Crystal record: Hg4Mg3Se2Te5 (R3m)

This crystal was derived from Hg4Zn3Se2Te5 (R3m; itself made from HgTe by substitution) by replacing Zn by Mg.

Method
We optimised the atoms and lattice with plane-wave r2SCAN in VASP, keeping the symmetry. For comparison we relaxed it with PBEsol (VASP), the machine-learned potential PET-OMAD-S and SOGGA (VASP).

Computing times, on virtual CPUs of a shared Intel Xeon server
Method | k-points | One run
r2SCAN (VASP) | 7×7×7 | 5.8 min on 16 CPUs
PBEsol (VASP) | 7×7×7 | 2.5 min on 6 CPUs
SOGGA (VASP) | 7×7×7 | 3.1 min on 4 CPUs
HSE06 (VASP) | 4×4×4 | 37 min on 16 CPUs
PET-OMAD-S | n/a | 1.3 s on 1 CPU
One run is the wall time to compute the 14-atom cell from scratch, at fixed geometry with those k-points, plus any analysis of its bands, orbitals and charges, which differs between methods. Semilocal runs correct the energies, forces and stresses of HSE06 (VASP) for a coarse k-mesh, and a single run's time leaves them out.

SOGGA is a GGA for solids, which keeps the gradient expansion to second order.

Structure
Trigonal, R3m (No. 160, hexagonal axes), with a = 4.536 Å, c = 77.308 Å
Mg 3a (0, 0, 0.7171), 3a (0, 0, 0.4255), 3a (0, 0, 0.2853)
Se 3a (0, 0, 0.7505), 3a (0, 0, 0.8929)
Te 3a (0, 0, 0.0384), 3a (0, 0, 0.4617), 3a (0, 0, 0.1783), 3a (0, 0, 0.6069), 3a (0, 0, 0.3216)
Hg 3a (0, 0, 0.0017), 3a (0, 0, 0.1418), 3a (0, 0, 0.8582), 3a (0, 0, 0.5699)

Properties
Property | Method and value
Formation energy (eV/atom) | r2SCAN gives −0.602, PBEsol gives −0.475, PET-OMAD-S gives −0.474, SOGGA gives −0.429
Volume per atom (Å³) | r2SCAN gives 32.80, PBEsol gives 32.21, PET-OMAD-S gives 32.18, SOGGA gives 31.84
Bulk modulus (GPa) | PET-OMAD-S gives 40

It has no band gap in r2SCAN.

Stability
At 0 K, PET-OMAD-S finds a vibration that is very soft or unstable.